Relaxed structures: Y2O3

Films of Y2O3 with (10-11) faces were cut to different thicknesses. Each has the bulk's composition, and bare surfaces. The in-plane lattice was held at the bulk's, and all atoms relaxed.

The (10-11) surface of Y2O3 (P-3m1), 5.5 Å film, relaxed in HSE06:
10
Lattice="3.6453 0 0 -1.8226 6.642 0 0 0 18.0777" pbc="T T F"
Y 0 6.313 6.96
O 0 4.179 7.079
O 1.823 6.082 7.865
O 1.823 1.441 8.23
Y 1.823 3.662 8.363
Y 0 0.893 9.714
O 0 3.115 9.847
O 1.823 5.116 10.213
O 1.823 0.377 10.999
Y 0 4.885 11.117

The (10-11) surface of Y2O3 (P-3m1), 5.5 Å film, relaxed in PBEsol:
10
Lattice="3.6367 0 0 -1.8184 6.5867 0 0 0 18.0777" pbc="T T F"
Y 0 6.263 6.946
O 0 4.137 7.086
O 1.818 6.025 7.868
O 1.818 1.422 8.24
Y 1.818 3.64 8.373
Y 0 0.878 9.705
O 0 3.096 9.838
O 1.818 5.079 10.21
O 1.818 0.381 10.992
Y 0 4.841 11.132

The (10-11) surface of Y2O3 (P-3m1), 5.5 Å film, relaxed in r2SCAN:
10
Lattice="3.6556 0 0 -1.8278 6.6489 0 0 0 18.0777" pbc="T T F"
Y 0 6.322 6.944
O 0 4.179 7.075
O 1.828 6.084 7.861
O 1.828 1.44 8.23
Y 1.828 3.669 8.365
Y 0 0.891 9.713
O 0 3.12 9.848
O 1.828 5.125 10.217
O 1.828 0.382 11.003
Y 0 4.888 11.134

The (10-11) surface of Y2O3 (P-3m1), 5.5 Å film, relaxed in r2SCAN+D3(BJ):
10
Lattice="3.6478 0 0 -1.8239 6.6174 0 0 0 18.0777" pbc="T T F"
Y 0 6.293 6.936
O 0 4.152 7.064
O 1.824 6.051 7.859
O 1.824 1.429 8.235
Y 1.824 3.654 8.363
Y 0 0.885 9.714
O 0 3.11 9.843
O 1.824 5.105 10.219
O 1.824 0.387 11.014
Y 0 4.863 11.142

The (10-11) surface of Y2O3 (P-3m1), 11.1 Å film, relaxed in HSE06:
20
Lattice="3.6453 0 0 -1.8226 6.642 0 0 0 23.61" pbc="T T F"
Y 1.823 0.642 6.632
O 0 5.045 6.701
O 0 0.257 7.449
Y 1.823 4.561 7.842
O 1.823 2.334 7.919
Y 0 1.326 9.529
O 1.823 5.397 9.779
O 1.823 0.827 10.538
O 0 2.964 10.987
Y 0 5.243 11.285
Y 1.823 2.35 12.325
O 1.823 4.629 12.623
O 1.823 0.124 13.072
O 0 2.196 13.831
Y 1.823 6.267 14.081
O 0 5.259 15.691
Y 0 3.032 15.768
O 0 0.694 16.161
O 1.823 2.548 16.909
Y 1.823 0.309 16.978

The (10-11) surface of Y2O3 (P-3m1), 11.1 Å film, relaxed in PBEsol:
20
Lattice="3.6367 0 0 -1.8184 6.5867 0 0 0 23.61" pbc="T T F"
Y 1.818 0.588 6.634
O 0 4.946 6.76
O 0 0.205 7.462
Y 1.818 4.479 7.901
O 1.818 2.253 7.957
Y 0 1.279 9.523
O 1.818 5.372 9.813
O 1.818 0.813 10.551
O 0 2.945 10.965
Y 0 5.205 11.31
Y 1.818 2.324 12.3
O 1.818 4.585 12.645
O 1.818 0.13 13.059
O 0 2.158 13.797
Y 1.818 6.25 14.087
Y 0 3.051 15.709
O 0 5.277 15.653
O 0 0.738 16.148
O 1.818 2.584 16.85
Y 1.818 0.355 16.976

The (10-11) surface of Y2O3 (P-3m1), 11.1 Å film, relaxed in r2SCAN:
20
Lattice="3.6556 0 0 -1.8278 6.6489 0 0 0 23.61" pbc="T T F"
Y 1.828 0.607 6.616
O 0 5.008 6.718
O 0 0.222 7.44
O 1.828 2.295 7.929
Y 1.828 4.531 7.865
Y 0 1.308 9.515
O 1.828 5.409 9.794
O 1.828 0.822 10.539
O 0 2.974 10.963
Y 0 5.251 11.297
Y 1.828 2.35 12.313
O 1.828 4.627 12.647
O 1.828 0.13 13.071
O 0 2.191 13.816
Y 1.828 6.293 14.095
Y 0 3.069 15.745
O 0 5.306 15.681
O 0 0.73 16.17
O 1.828 2.593 16.892
Y 1.828 0.345 16.994

The (10-11) surface of Y2O3 (P-3m1), 11.1 Å film, relaxed in r2SCAN+D3(BJ):
20
Lattice="3.6478 0 0 -1.8239 6.6174 0 0 0 23.61" pbc="T T F"
Y 1.824 0.589 6.615
O 0 4.961 6.727
O 0 0.205 7.442
O 1.824 2.265 7.939
Y 1.824 4.494 7.882
Y 0 1.289 9.514
O 1.824 5.386 9.803
O 1.824 0.815 10.543
O 0 2.961 10.955
Y 0 5.227 11.304
Y 1.824 2.337 12.306
O 1.824 4.604 12.655
O 1.824 0.133 13.067
O 0 2.179 13.807
Y 1.824 6.276 14.096
Y 0 3.071 15.728
O 0 5.3 15.671
O 0 0.743 16.168
O 1.824 2.604 16.883
Y 1.824 0.359 16.995

The (10-11) surface of Y2O3 (P-3m1), 16.6 Å film, relaxed in HSE06:
30
Lattice="3.6453 0 0 -1.8226 6.642 0 0 0 29.1422" pbc="T T F"
Y 0 6.403 6.81
O 0 4.29 7.314
O 1.823 6.171 7.651
O 1.823 1.602 7.974
Y 1.823 3.886 8.522
Y 0 0.935 9.415
O 1.823 5.344 10.203
O 0 3.042 10.358
O 1.823 0.705 10.61
Y 0 5.293 11.488
Y 1.823 2.289 12.074
O 1.823 4.466 13.057
O 1.823 0.109 13.207
O 0 2.187 13.255
Y 0 0.189 14.379
Y 0 3.799 14.764
O 0 1.801 15.887
O 1.823 3.879 15.935
O 0 6.164 16.085
Y 1.823 1.699 17.068
Y 1.823 5.337 17.654
O 1.823 3.283 18.532
O 0 0.946 18.784
O 0 5.286 18.939
Y 0 3.053 19.727
Y 1.823 0.102 20.62
O 1.823 2.386 21.168
O 0 4.46 21.491
O 1.823 6.34 21.828
Y 1.823 4.227 22.332

The (10-11) surface of Y2O3 (P-3m1), 16.6 Å film, relaxed in PBEsol:
30
Lattice="3.6367 0 0 -1.8184 6.5867 0 0 0 29.1422" pbc="T T F"
Y 0 6.314 6.823
O 0 4.213 7.352
O 1.818 6.074 7.686
O 1.818 1.557 7.994
Y 1.818 3.83 8.561
Y 0 0.905 9.428
O 1.818 5.286 10.235
O 0 3.01 10.375
O 1.818 0.688 10.619
Y 0 5.243 11.512
Y 1.818 2.268 12.08
O 1.818 4.459 13.092
O 1.818 0.14 13.193
O 0 2.183 13.259
Y 0 0.18 14.366
Y 0 3.775 14.776
O 0 1.772 15.883
O 1.818 3.815 15.949
O 0 6.082 16.05
Y 1.818 1.687 17.062
Y 1.818 5.299 17.63
O 1.818 3.267 18.524
O 0 0.945 18.767
O 0 5.256 18.907
Y 0 3.05 19.714
Y 1.818 0.125 20.581
O 1.818 2.398 21.148
O 0 4.468 21.456
O 1.818 6.328 21.791
Y 1.818 4.227 22.319

The (10-11) surface of Y2O3 (P-3m1), 16.6 Å film, relaxed in r2SCAN:
30
Lattice="3.6556 0 0 -1.8278 6.6489 0 0 0 29.1422" pbc="T T F"
Y 0 6.396 6.784
O 0 4.278 7.303
O 1.828 6.16 7.64
O 1.828 1.594 7.958
Y 1.828 3.88 8.518
Y 0 0.929 9.399
O 1.828 5.348 10.2
O 0 3.048 10.348
O 1.828 0.705 10.598
Y 0 5.3 11.487
Y 1.828 2.295 12.066
O 1.828 4.491 13.07
O 1.828 0.129 13.194
O 0 2.2 13.251
Y 0 0.184 14.37
Y 0 3.808 14.772
O 0 1.793 15.892
O 1.828 3.864 15.948
O 0 6.15 16.072
Y 1.828 1.698 17.076
Y 1.828 5.341 17.655
O 1.828 3.287 18.544
O 0 0.945 18.794
O 0 5.294 18.942
Y 0 3.063 19.743
Y 1.828 0.113 20.624
O 1.828 2.398 21.184
O 0 4.481 21.503
O 1.828 6.364 21.839
Y 1.828 4.245 22.359

The (10-11) surface of Y2O3 (P-3m1), 16.6 Å film, relaxed in r2SCAN+D3(BJ):
30
Lattice="3.6478 0 0 -1.8239 6.6174 0 0 0 29.1422" pbc="T T F"
Y 0 6.35 6.793
O 0 4.236 7.313
O 1.824 6.114 7.655
O 1.824 1.574 7.97
Y 1.824 3.848 8.535
Y 0 0.914 9.409
O 1.824 5.314 10.215
O 0 3.029 10.357
O 1.824 0.696 10.606
Y 0 5.269 11.5
Y 1.824 2.283 12.071
O 1.824 4.479 13.083
O 1.824 0.135 13.193
O 0 2.194 13.253
Y 0 0.179 14.367
Y 0 3.794 14.775
O 0 1.779 15.89
O 1.824 3.838 15.949
O 0 6.112 16.059
Y 1.824 1.691 17.072
Y 1.824 5.322 17.643
O 1.824 3.277 18.536
O 0 0.944 18.786
O 0 5.277 18.927
Y 0 3.06 19.733
Y 1.824 0.125 20.607
O 1.824 2.399 21.172
O 0 4.477 21.487
O 1.824 6.354 21.83
Y 1.824 4.24 22.349

The (10-11) surface of Y2O3 (P-3m1), 22.1 Å film, relaxed in HSE06:
40
Lattice="3.6453 0 0 -1.8226 6.642 0 0 0 34.6745" pbc="T T F"
Y 0 6.43 6.804
O 0 4.321 7.312
O 1.823 6.199 7.651
O 1.823 1.638 7.953
Y 1.823 3.919 8.523
Y 0 0.977 9.398
O 1.823 5.378 10.216
O 0 3.085 10.337
O 1.823 0.749 10.583
Y 0 5.345 11.486
Y 1.823 2.328 12.059
O 1.823 4.533 13.116
O 1.823 0.198 13.152
O 0 2.247 13.234
Y 0 0.212 14.334
Y 0 3.803 14.785
O 0 1.772 15.878
O 1.823 3.784 15.992
O 0 6.09 15.984
Y 1.823 1.721 17.097
Y 1.823 5.304 17.578
O 0 0.935 18.69
O 1.823 3.241 18.682
O 0 5.254 18.796
Y 0 3.222 19.889
Y 1.823 0.171 20.34
O 0 4.778 21.441
O 0 0.185 21.523
O 1.823 2.493 21.558
Y 1.823 4.697 22.615
Y 0 1.68 23.189
O 1.823 6.276 24.091
O 0 3.941 24.338
O 1.823 1.647 24.459
Y 0 6.048 25.276
Y 1.823 3.106 26.152
O 1.823 5.387 26.721
O 1.823 0.827 27.024
O 0 2.704 27.362
Y 0 0.596 27.87

The (10-11) surface of Y2O3 (P-3m1), 22.1 Å film, relaxed in PBEsol:
40
Lattice="3.6367 0 0 -1.8184 6.5867 0 0 0 34.6745" pbc="T T F"
Y 0 6.328 6.827
O 0 4.23 7.358
O 1.818 6.088 7.694
O 1.818 1.576 7.988
Y 1.818 3.847 8.57
Y 0 0.927 9.425
O 1.818 5.303 10.253
O 0 3.032 10.366
O 1.818 0.711 10.608
Y 0 5.272 11.52
Y 1.818 2.291 12.075
O 1.818 4.493 13.142
O 1.818 0.192 13.165
O 0 2.219 13.249
Y 0 0.197 14.347
Y 0 3.771 14.797
O 0 1.754 15.884
O 1.818 3.745 16
O 0 6.033 15.987
Y 1.818 1.702 17.098
Y 1.818 5.265 17.577
O 0 0.933 18.687
O 1.818 3.222 18.674
O 0 5.213 18.791
Y 0 3.195 19.878
Y 1.818 0.184 20.328
O 0 4.748 21.425
O 0 0.188 21.51
O 1.818 2.474 21.533
Y 1.818 4.676 22.599
Y 0 1.694 23.155
O 1.818 6.256 24.067
O 0 3.935 24.309
O 1.818 1.664 24.422
Y 0 6.04 25.25
Y 1.818 3.119 26.105
O 1.818 5.391 26.686
O 1.818 0.879 26.98
O 0 2.737 27.317
Y 0 0.639 27.847

The (10-11) surface of Y2O3 (P-3m1), 22.1 Å film, relaxed in r2SCAN:
40
Lattice="3.6556 0 0 -1.8278 6.6489 0 0 0 34.6745" pbc="T T F"
Y 0 6.42 6.769
O 0 4.306 7.293
O 1.828 6.185 7.63
O 1.828 1.626 7.932
Y 1.828 3.909 8.509
Y 0 0.965 9.376
O 1.828 5.377 10.203
O 0 3.083 10.321
O 1.828 0.742 10.566
Y 0 5.344 11.477
Y 1.828 2.329 12.043
O 1.828 0.201 13.14
O 1.828 4.543 13.111
O 0 2.251 13.222
Y 0 0.208 14.327
Y 0 3.811 14.78
O 0 1.773 15.875
O 1.828 3.786 15.99
O 0 6.095 15.98
Y 1.828 1.72 17.096
Y 1.828 5.312 17.578
O 0 0.938 18.695
O 1.828 3.246 18.684
O 0 5.259 18.8
Y 0 3.222 19.895
Y 1.828 0.175 20.347
O 0 0.182 21.534
O 0 4.782 21.452
O 1.828 2.49 21.563
Y 1.828 4.703 22.631
Y 0 1.689 23.197
O 1.828 6.29 24.108
O 0 3.949 24.354
O 1.828 1.656 24.472
Y 0 6.068 25.298
Y 1.828 3.124 26.165
O 1.828 5.407 26.742
O 1.828 0.847 27.044
O 0 2.727 27.382
Y 0 0.612 27.905

The (10-11) surface of Y2O3 (P-3m1), 22.1 Å film, relaxed in r2SCAN+D3(BJ):
40
Lattice="3.6478 0 0 -1.8239 6.6174 0 0 0 34.6745" pbc="T T F"
Y 0 6.382 6.787
O 0 4.271 7.309
O 1.824 6.146 7.653
O 1.824 1.612 7.953
Y 1.824 3.884 8.533
Y 0 0.954 9.396
O 1.824 5.347 10.224
O 0 3.069 10.339
O 1.824 0.736 10.584
Y 0 5.314 11.497
Y 1.824 2.321 12.056
O 1.824 4.529 13.126
O 1.824 0.205 13.151
O 0 2.245 13.232
Y 0 0.205 14.335
Y 0 3.799 14.788
O 0 1.765 15.879
O 1.824 3.769 15.994
O 0 6.065 15.982
Y 1.824 1.709 17.096
Y 1.824 5.29 17.578
O 0 0.934 18.692
O 1.824 3.231 18.68
O 0 5.234 18.795
Y 0 3.2 19.887
Y 1.824 0.177 20.34
O 0 4.754 21.443
O 0 0.177 21.523
O 1.824 2.47 21.548
Y 1.824 4.678 22.619
Y 0 1.685 23.178
O 1.824 6.263 24.091
O 0 3.93 24.336
O 1.824 1.652 24.45
Y 0 6.046 25.278
Y 1.824 3.116 26.142
O 1.824 5.388 26.722
O 1.824 0.854 27.021
O 0 2.728 27.366
Y 0 0.617 27.888
